Relaxed structures: Pt5S4Se3Te3

One point defect at a time was put into Pt5S4Se3Te3: Se vacancy (site 1 of 3); S-on-Se antisite (site 3 of 3); Pt vacancy (next to 2 S, 2 Se and 2 Te). The perfect cell has 30 atoms. Its lattice was held, and the atoms relaxed.

Pt5S4Se3Te3 (P1), relaxed in r2SCAN+D3(BJ):
30
Lattice="-6.151 1.8772 0.322 0 7.5087 0 -4.4168 -1.8772 -13.5301" pbc="T T T"
Te -6.129 0 -13.257
Te -6.129 3.754 -13.257
Te -4.264 1.878 -10.916
Te -4.264 5.633 -10.916
Pt -6.097 0 -10.615
Pt -6.097 3.755 -10.615
Se -7.78 1.877 -10.312
Se -7.78 5.631 -10.312
S -6.062 0 -8.201
S -6.062 3.755 -8.201
Pt -7.547 1.877 -7.798
Pt -7.547 5.632 -7.798
S -2.875 1.877 -7.727
S -2.875 5.632 -7.727
Se -7.367 1.878 -5.269
Pt -2.926 1.877 -5.349
Se -7.367 5.632 -5.269
Pt -2.926 5.631 -5.349
Te -4.755 3.752 -5.171
Te -4.755 7.507 -5.171
S -3.045 1.877 -2.942
S -3.045 5.631 -2.942
Pt -4.569 3.754 -2.546
Pt -4.569 7.509 -2.546
Se -6.195 1.877 -2.225
Se -6.195 5.632 -2.225
S -4.474 3.755 -0.084
S -4.474 7.509 -0.084
Pt -6.04 1.877 0.277
Pt -6.04 5.631 0.277

Pt5S4Se3Te3 (P1), relaxed in rVV10:
30
Lattice="-6.2296 1.9173 0.3838 0 7.6692 0 -4.3462 -1.9173 -13.699" pbc="T T T"
Te -6.108 0 -13.423
Te -6.108 3.834 -13.423
Te -4.198 1.918 -11.031
Te -4.198 5.752 -11.031
Pt -6.07 0 -10.723
Pt -6.07 3.835 -10.723
Se -7.79 1.917 -10.425
Se -7.79 5.752 -10.425
S -6.056 0 -8.259
S -6.056 3.835 -8.259
Pt -7.573 1.918 -7.85
Pt -7.573 5.752 -7.85
S -2.853 1.917 -7.83
S -2.853 5.752 -7.83
Pt -2.911 1.917 -5.404
Pt -2.911 5.751 -5.404
Se -7.396 1.918 -5.265
Se -7.396 5.752 -5.265
Te -4.777 3.833 -5.219
Te -4.777 7.668 -5.219
S -3.03 1.917 -2.945
S -3.03 5.752 -2.945
Pt -4.59 3.835 -2.539
Pt -4.59 7.67 -2.539
Se -6.256 1.918 -2.222
Se -6.256 5.753 -2.222
S -4.525 3.835 -0.025
S -4.525 7.67 -0.025
Pt -6.127 1.917 0.336
Pt -6.127 5.752 0.336

A neutral Se vacancy (site 1 of 3) in Pt5S4Se3Te3 (P1), 30-atom cell, relaxed in r2SCAN+D3(BJ):
29
Lattice="-6.151 1.8772 0.322 0 7.5087 0 -4.4168 -1.8772 -13.5301" pbc="T T T"
Te -6.187 -0.001 -13.209
Te -6.176 3.736 -13.188
Te -4.278 1.835 -10.911
Te -4.152 5.669 -10.925
Pt -6.079 -0.015 -10.576
Pt -6.016 3.774 -10.564
Se -7.735 5.639 -10.294
S -6.043 0.037 -8.219
S -6.035 3.736 -8.213
Pt -7.471 1.892 -7.82
Pt -7.511 5.642 -7.795
S -2.817 5.671 -7.75
S -2.819 1.854 -7.75
Pt -2.904 1.87 -5.357
Pt -2.903 5.643 -5.354
Se -7.354 5.635 -5.279
Se -7.353 1.881 -5.168
Te -4.728 3.756 -5.203
Te -4.74 7.508 -5.188
S -3.081 1.881 -2.941
S -3.083 5.622 -2.937
Pt -4.614 3.753 -2.569
Pt -4.61 7.503 -2.561
Se -6.253 1.87 -2.259
Se -6.244 5.629 -2.246
S -4.547 3.745 -0.11
S -4.546 7.505 -0.108
Pt -6.091 1.865 0.292
Pt -6.096 5.619 0.267

A neutral Se vacancy (site 1 of 3) in Pt5S4Se3Te3 (P1), 30-atom cell, relaxed in rVV10:
29
Lattice="-6.2296 1.9173 0.3838 0 7.6692 0 -4.3462 -1.9173 -13.699" pbc="T T T"
Te -6.154 0 -13.374
Te -6.142 3.819 -13.354
Te -4.212 1.871 -11.015
Te -4.073 5.788 -11.03
Pt -6.055 -0.013 -10.685
Pt -5.991 3.85 -10.678
Se -7.748 5.764 -10.417
S -6.059 0.043 -8.288
S -6.053 3.805 -8.287
Pt -7.52 1.928 -7.886
S -2.809 1.89 -7.857
Pt -7.549 5.76 -7.858
S -2.806 5.791 -7.857
Pt -2.893 1.909 -5.412
Pt -2.891 5.763 -5.408
Te -4.748 3.838 -5.252
Se -7.389 5.754 -5.285
Se -7.387 1.921 -5.155
Te -4.764 7.667 -5.233
S -3.062 1.924 -2.945
S -3.062 5.742 -2.938
Pt -4.631 3.836 -2.561
Pt -4.624 7.664 -2.552
Se -6.306 1.911 -2.256
Se -6.298 5.752 -2.237
S -4.587 3.827 -0.049
S -4.585 7.669 -0.045
Pt -6.171 5.741 0.333
Pt -6.166 1.909 0.359

A neutral S-on-Se antisite (site 3 of 3) in Pt5S4Se3Te3 (P1), 30-atom cell, relaxed in r2SCAN+D3(BJ):
30
Lattice="-6.151 1.8772 0.322 0 7.5087 0 -4.4168 -1.8772 -13.5301" pbc="T T T"
Te -6.105 -0.005 -13.274
Te -6.104 3.758 -13.275
Te -4.26 1.879 -10.91
Te -4.266 5.633 -10.944
Pt -6.095 -0.002 -10.625
Pt -6.095 3.757 -10.625
Se -7.775 1.878 -10.314
Se -7.782 5.631 -10.321
S -6.075 -0.001 -8.204
S -6.075 3.756 -8.204
Pt -7.562 1.877 -7.8
Pt -7.565 5.632 -7.803
S -2.894 1.877 -7.733
S -2.896 5.633 -7.734
Pt -2.948 1.878 -5.355
Pt -2.965 5.63 -5.354
Se -7.398 1.874 -5.264
Se -7.397 5.636 -5.274
Te -4.79 3.742 -5.158
Te -4.785 7.517 -5.159
S -3.091 5.631 -2.951
S -3.031 1.877 -2.948
Pt -4.572 3.733 -2.531
Pt -4.571 7.529 -2.53
S -6.054 1.877 -2.157
Se -6.195 5.631 -2.211
S -4.44 3.762 -0.073
S -4.443 7.501 -0.072
Pt -6.004 1.877 0.25
Pt -6.018 5.631 0.285

A neutral S-on-Se antisite (site 3 of 3) in Pt5S4Se3Te3 (P1), 30-atom cell, relaxed in rVV10:
30
Lattice="-6.2296 1.9173 0.3838 0 7.6692 0 -4.3462 -1.9173 -13.699" pbc="T T T"
Te -6.088 -0.005 -13.442
Te -6.088 3.839 -13.443
Te -4.201 5.752 -11.065
Te -4.195 1.918 -11.027
Pt -6.069 -0.003 -10.735
Pt -6.069 3.837 -10.735
Se -7.785 1.917 -10.423
Se -7.792 5.751 -10.432
S -6.067 -0.002 -8.263
S -6.067 3.836 -8.263
Pt -7.586 5.753 -7.854
Pt -7.583 1.917 -7.849
S -2.866 1.917 -7.832
S -2.868 5.753 -7.832
Pt -2.928 1.918 -5.406
Pt -2.947 5.751 -5.405
Se -7.421 1.915 -5.255
Se -7.421 5.757 -5.265
Te -4.809 3.822 -5.209
Te -4.803 7.679 -5.208
S -3.084 5.75 -2.95
S -3.017 1.92 -2.949
Pt -4.598 3.812 -2.526
Pt -4.596 7.692 -2.525
S -6.112 1.917 -2.155
Se -6.263 5.752 -2.211
S -4.494 3.844 -0.015
S -4.498 7.661 -0.013
Pt -6.094 1.917 0.302
Pt -6.11 5.751 0.341

A neutral Pt vacancy (next to 2 S, 2 Se and 2 Te) in Pt5S4Se3Te3 (P1), 30-atom cell, relaxed in r2SCAN+D3(BJ) (doubtful: the cell, or its vacuum, may be too small for this result):
29
Lattice="-6.151 1.8772 0.322 0 7.5087 0 -4.4168 -1.8772 -13.5301" pbc="T T T"
Te -6.172 3.768 -13.256
Te -6.163 0.004 -13.227
Te -4.253 1.883 -10.932
Te -4.242 5.63 -10.911
Pt -6.073 0.001 -10.581
Pt -6.085 3.757 -10.606
Se -7.761 1.872 -10.258
Se -7.75 5.64 -10.266
S -5.999 -0.018 -8.165
S -5.984 3.759 -8.196
Pt -7.444 1.875 -7.776
Pt -7.495 5.623 -7.759
S -2.807 1.853 -7.696
S -2.791 5.642 -7.701
Se -6.921 1.924 -5.327
Pt -2.921 1.864 -5.342
Te -4.957 3.768 -5.198
Se -7.329 5.515 -5.25
Te -4.677 7.458 -5.178
S -3.133 1.895 -2.956
S -3.192 5.645 -3.016
Pt -4.688 3.767 -2.584
Pt -4.657 7.526 -2.561
Se -6.3 1.879 -2.227
Se -6.295 5.656 -2.235
S -4.535 3.769 -0.143
S -4.541 7.519 -0.107
Pt -6.078 1.887 0.272
Pt -6.085 5.64 0.26

A neutral Pt vacancy (next to 2 S, 2 Se and 2 Te) in Pt5S4Se3Te3 (P1), 30-atom cell, relaxed in rVV10 (doubtful: the cell, or its vacuum, may be too small for this result):
29
Lattice="-6.2296 1.9173 0.3838 0 7.6692 0 -4.3462 -1.9173 -13.699" pbc="T T T"
Te -6.135 -0.006 -13.405
Te -6.149 3.84 -13.436
Te -4.205 1.923 -11.044
Te -4.193 5.748 -11.017
Pt -6.066 0.003 -10.7
Pt -6.074 3.838 -10.718
Se -7.79 1.919 -10.392
Se -7.78 5.76 -10.395
S -6.015 3.849 -8.25
S -6.029 -0.005 -8.234
Pt -7.511 1.925 -7.843
S -2.817 1.907 -7.805
Pt -7.557 5.76 -7.826
S -2.814 5.772 -7.85
Pt -2.891 1.906 -5.398
Se -6.997 1.999 -5.333
Se -7.391 5.681 -5.257
Te -4.926 3.871 -5.227
Te -4.672 7.606 -5.227
S -3.075 1.919 -2.954
S -3.117 5.743 -2.924
Pt -4.662 3.834 -2.551
Pt -4.631 7.665 -2.545
Se -6.319 1.9 -2.239
Se -6.316 5.762 -2.231
S -4.574 3.831 -0.058
S -4.579 7.672 -0.038
Pt -6.16 1.915 0.33
Pt -6.164 5.751 0.323
